Relaxed structures: Hf6S10TeSe

Biaxial strain was applied to a sheet of Hf6S10TeSe in its plane. Positive strain is tensile. Only the atoms relaxed in the strained cells.

A sheet of Hf6S10TeSe, +1% biaxial strain in its plane, relaxed in PBE (GPAW):
18
Lattice="9.8374 -0.0037 0 -1.4132 7.3242 0 0 0 16.1183" pbc="T T F"
S 7.025 3.25 6.5
S 3.502 4.472 6.545
S 6.306 6.916 6.506
S 4.179 0.807 6.564
S 0.723 2.022 6.572
S 0.011 5.716 6.573
Hf 6.328 1.223 7.936
Hf 9.105 3.654 7.937
Hf 5.625 4.877 7.936
Hf 8.374 7.311 7.93
Hf 2.835 2.464 7.954
Hf 2.137 6.09 7.955
S 8.402 1.631 9.356
S 4.959 2.858 9.357
S 7.705 5.271 9.356
S 4.256 6.513 9.354
Se 1.379 4.064 9.567
Te 2.096 0.404 9.872

A sheet of Hf6S10TeSe, +2% biaxial strain in its plane, relaxed in PBE (GPAW):
18
Lattice="9.9348 -0.0037 0 -1.4272 7.3967 0 0 0 16.1183" pbc="T T F"
S 7.094 3.281 6.517
S 6.365 6.984 6.523
S 4.221 0.815 6.583
S 0.73 2.042 6.59
S 3.54 4.517 6.562
S 0.011 5.773 6.59
Hf 6.391 1.235 7.939
Hf 9.194 3.689 7.934
Hf 5.683 4.926 7.94
Hf 8.455 7.384 7.926
Hf 2.864 2.49 7.952
Hf 2.16 6.149 7.954
S 8.486 1.647 9.339
S 5.007 2.887 9.341
S 7.782 5.324 9.338
S 4.298 6.577 9.338
Se 1.393 4.104 9.549
Te 2.115 0.408 9.855

A sheet of Hf6S10TeSe, +3% biaxial strain in its plane, relaxed in PBE (GPAW):
18
Lattice="10.0322 -0.0037 0 -1.4412 7.4693 0 0 0 16.1183" pbc="T T F"
S 7.162 3.313 6.534
S 6.426 7.052 6.541
S 4.263 0.823 6.602
S 0.738 2.061 6.608
S 3.577 4.561 6.579
S 0.012 5.831 6.609
Hf 6.454 1.248 7.942
Hf 9.282 3.725 7.932
Hf 5.74 4.974 7.943
Hf 8.535 7.456 7.922
Hf 2.893 2.516 7.951
Hf 2.183 6.208 7.953
S 8.569 1.663 9.321
S 5.056 2.915 9.324
S 7.859 5.376 9.32
S 4.34 6.641 9.322
Se 1.407 4.144 9.532
Te 2.135 0.412 9.837
